Relaxed structures: ZrTiSe4

In a sheet of ZrTiSe4, a fraction x of the Se atoms was replaced by Te. Every composition used one cell of 12 atoms with 8 of these sites, and the atoms and the in-plane lattice relaxed.

A sheet of Zr2Ti2TeSe7, relaxed in PBEsol:
12
Lattice="0 -7.2545 0 6.2921 3.6272 0 0 0 16.2433" pbc="T T F"
Se 2.006 -3.63 6.525
Se 2.006 0.003 6.525
Se 5.34 -1.814 6.6
Se 5.325 1.814 6.552
Zr 3.144 -1.814 8.104
Ti 6.276 0.032 8.085
Zr 3.177 1.814 8.061
Ti 6.276 3.595 8.085
Se 0.982 -1.814 9.638
Se 4.266 -3.627 9.682
Se 4.266 0 9.682
Te 0.981 -5.441 9.92

A sheet of ZrTiTe2Se2, relaxed in PBEsol:
12
Lattice="0 -7.2373 0 6.4448 3.6187 0 0 0 16.3488" pbc="T T F"
Te 2.054 -3.619 6.292
Te 2.054 0 6.292
Se 5.423 -1.809 6.69
Se 5.423 1.809 6.69
Ti 0 -3.619 8.174
Zr 3.222 -1.809 8.174
Ti 0 0 8.174
Zr 3.222 1.809 8.174
Se 1.021 -5.428 9.658
Se 1.021 -1.809 9.658
Te 4.391 -3.619 10.057
Te 4.391 0 10.057

A sheet of ZrTiTe3Se, relaxed in PBEsol:
12
Lattice="0 -7.3623 0 6.4015 3.6812 0 0 0 16.4191" pbc="T T F"
Te 2.059 -3.675 6.338
Te 2.059 -0.006 6.338
Te 5.392 -1.841 6.393
Se 5.412 1.841 6.743
Ti 0 -3.681 8.21
Zr 3.201 -1.841 8.21
Ti 0 0 8.21
Zr 3.201 1.841 8.21
Se 0.99 -5.522 9.676
Te 1.009 -1.841 10.026
Te 4.343 -3.675 10.081
Te 4.343 -0.006 10.081

A sheet of ZrTiTe4, relaxed in PBEsol:
12
Lattice="0 -7.4997 0 6.5144 3.7499 0 0 0 16.4895" pbc="T T F"
Te 2.097 -3.75 6.42
Te 2.097 0 6.42
Te 5.499 -1.875 6.478
Te 5.499 1.875 6.478
Ti 0 -3.75 8.245
Zr 3.257 -1.875 8.245
Ti 0 0 8.245
Zr 3.257 1.875 8.245
Te 1.015 -5.625 10.011
Te 1.015 -1.875 10.011
Te 4.418 -3.75 10.069
Te 4.418 0 10.069
